Computed properties of Ba2Au3Pb4As (P-4m2)

Ba2Au3Pb4As was derived from Ba2Au3Sn4As (P-4m2) by replacing Sn by Pb.

How was it computed?
r2SCAN: meta-GGA DFT (our DFT code), gave the structure
HSE06: hybrid DFT (our DFT code), relaxed for itself
PBEsol: plane-wave DFT (our DFT code), relaxed for itself

Computing times, on virtual CPUs of a shared AMD EPYC server
Method | k-points | One run
r2SCAN (our DFT code) | 7×7×3 | 99 s on 1 CPU
PBEsol (our DFT code) | 7×7×3 | 53 s on 1 CPU
rMS-RPBEl (VASP) | 7×7×3 | not given
r2SCAN+SOC (our DFT code) | 7×7×3 | 2 min on 2 CPUs
HSE06 (our DFT code) | 7×7×3 | 54 s on 8 CPUs
HISS (our DFT code) | 7×7×3 | 61 s on 8 CPUs
One run is the wall time to compute the 10-atom cell from scratch, at fixed geometry with those k-points, plus any analysis of its bands, orbitals and charges, which differs between methods.

HSE06 tends to make a metal's bands too wide and its moments too large, so a GGA is often nearer to measurement. The density of states is a broadened average over interpolated bands, and can be 20% or more from the value at the Fermi level itself.

Where are the atoms?
The crystal is tetragonal (P-4m2). Its primitive cell in POSCAR format:
Ba2Au3Pb4As
1.0
5.1371 0 0
0 5.1371 0
0 0 11.0126
As Pb Ba Au
1 4 2 3
Direct
0.5 0.5 0
0.5 0.5 0.5
0 0 0.5
0 0.5 0.8774
0.5 0 0.1226
0 0.5 0.2337
0.5 0 0.7663
0 0 0
0 0.5 0.6235
0.5 0 0.3765

What is known of its stability?
At 0 K, PBEsol finds no imaginary vibration at the zone centre, though the machine-learned potential PET-MAD-S 1.6 finds it unstable, with imaginary vibration in a supercell of 40 atoms (down to 35i cm⁻¹).

What does the calculation predict?
Property | r2SCAN | HSE06 | PBEsol
Formation energy (eV/atom) | −0.522 | −0.462 | −0.434
Volume per atom (Å³) | 29.06 | 29.01 | 28.09
Bulk modulus (GPa) | 51 | 48 | 54
Density of states at E_F (states/eV per atom) | 0.49 | 0.41 | 0.48
Shear modulus (GPa) | 11 | n/a | n/a
Debye temperature from elasticity (K) | 116 | n/a | n/a

It has no band gap in r2SCAN. It has none in HSE06 or HISS either. With 9×9×4 k-points in place of 7×7×3, r2SCAN gives a density of states at E_F of 0.45 states/eV per atom.